Relaxed structures: MnFeAl2

One point defect at a time was put into MnFeAl2: Mn vacancy; Fe vacancy; Al-on-Fe antisite. The perfect cell has 32 atoms. Its lattice was held, and the atoms relaxed.

MnFeAl2 (Cmcm), spin-polarized, relaxed in r2SCAN (doubtful):
{"group": "Cmcm", "cell": {"a": 5.921, "b": 5.767, "c": 5.919}, "sites": [["Al", "8e", 0.2341, 0, 0], ["Fe", "4c", 0, 0.2697, 0.75], ["Mn", "4c", 0, 0.2692, 0.25]]}

A neutral Mn vacancy in MnFeAl2 (Cmcm), 32-atom cell, spin-polarized, relaxed in PBEsol (doubtful: the result may have an error that comes from the set-up or the analysis):
{"group": "Fmm2", "cell": {"a": 11.657, "b": 11.805, "c": 11.178}, "sites": [["Al", "16e", 0.1189, 0.1212, 0.8788], ["Al", "16e", 0.1196, 0.1166, 0.1217], ["Al", "16e", 0.1263, 0.1309, 0.3725], ["Al", "16e", 0.1267, 0.1224, 0.6275], ["Fe", "4a", 0, 0, 0.2612], ["Fe", "4a", 0, 0, 0.7446], ["Fe", "8b", 0.25, 0.25, 0.2461], ["Fe", "8c", 0, 0.2446, 0.5041], ["Fe", "8d", 0.2438, 0, 0.4962], ["Mn", "4a", 0, 0, 0.4949], ["Mn", "8b", 0.25, 0.25, 0.0052], ["Mn", "8c", 0, 0.2492, 0.7448], ["Mn", "8d", 0.249, 0, 0.2552]]}

A neutral Fe vacancy in MnFeAl2 (Cmcm), 32-atom cell, spin-polarized, relaxed in PBEsol (doubtful: the result may have an error that comes from the set-up or the analysis):
{"group": "Fmm2", "cell": {"a": 11.657, "b": 11.805, "c": 11.178}, "sites": [["Al", "16e", 0.1238, 0.1237, 0.8747], ["Al", "16e", 0.1241, 0.1235, 0.625], ["Al", "16e", 0.1272, 0.128, 0.3762], ["Al", "16e", 0.1276, 0.1276, 0.1235], ["Fe", "4a", 0, 0, 0.2498], ["Fe", "8b", 0.25, 0.25, 0.2499], ["Fe", "8c", 0, 0.25, 0.5003], ["Fe", "8d", 0.2499, 0, 0.4994], ["Mn", "4a", 0, 0, 0.011], ["Mn", "4a", 0, 0, 0.4889], ["Mn", "8b", 0.25, 0.25, 0.4998], ["Mn", "8c", 0, 0.2463, 0.2493], ["Mn", "8d", 0.2447, 0, 0.2503]]}

A neutral Al-on-Fe antisite in MnFeAl2 (Cmcm), 32-atom cell, spin-polarized, relaxed in PBEsol (doubtful: the result may have an error that comes from the set-up or the analysis):
{"group": "Fmm2", "cell": {"a": 11.657, "b": 11.805, "c": 11.178}, "sites": [["Al", "4a", 0, 0, 0.7501], ["Al", "16e", 0.1248, 0.1239, 0.1245], ["Al", "16e", 0.1248, 0.124, 0.3755], ["Al", "16e", 0.1314, 0.132, 0.8805], ["Al", "16e", 0.1314, 0.1319, 0.6195], ["Fe", "4a", 0, 0, 0.2501], ["Fe", "8b", 0.25, 0.25, 0.25], ["Fe", "8c", 0, 0.25, 0.5001], ["Fe", "8d", 0.25, 0, 0.4999], ["Mn", "4a", 0, 0, 0.5074], ["Mn", "4a", 0, 0, 0.9924], ["Mn", "8b", 0.25, 0.25, 0.0001], ["Mn", "8c", 0, 0.2495, 0.7499], ["Mn", "8d", 0.2464, 0, 0.7501]]}
